Relaxed structures: Nb5Mn

Superlattices of Nb5Mn and Ta5Mn were built with (100) interfaces. Each has n planes of Nb and then n of Ta, and n was varied. Indices refer to the conventional cell of the ordered crystal (Cmmm). On the cubic axes of the simpler crystal in which Mn and Nb aren't told apart, (100) is of the type {110}. Each stands free: its atoms and lattice relaxed, so the two kinds of layer share one in-plane lattice. The two pure crystals are given unstrained, in the same structure.

Ta5Nb5Mn2 (Pmmm), 1 + 1 superlattice, relaxed in PBEsol (GPAW):
{"group": "Pmmm", "cell": {"a": 3.189, "b": 4.573, "c": 13.453}, "sites": [["Mn", "1d", 0.5, 0, 0.5], ["Mn", "1f", 0.5, 0.5, 0], ["Nb", "1g", 0, 0.5, 0.5], ["Nb", "2r", 0, 0.5, 0.1578], ["Nb", "2t", 0.5, 0.5, 0.334], ["Ta", "1a", 0, 0, 0], ["Ta", "2q", 0, 0, 0.3449], ["Ta", "2s", 0.5, 0, 0.1679]]}

Ta5Nb5Mn2 (Pmma), 2 + 2 superlattice, relaxed in PBEsol (GPAW):
{"group": "Pmma", "cell": {"a": 13.497, "b": 3.191, "c": 9.116}, "sites": [["Mn", "2f", 0.25, 0.5, 0.3689], ["Mn", "2f", 0.25, 0.5, 0.8799], ["Nb", "2e", 0.25, 0, 0.6232], ["Nb", "4i", 0.0917, 0, 0.3747], ["Nb", "4j", 0.0862, 0.5, 0.6227], ["Ta", "2e", 0.25, 0, 0.1262], ["Ta", "4i", 0.0954, 0, 0.875], ["Ta", "4j", 0.0805, 0.5, 0.1268]]}
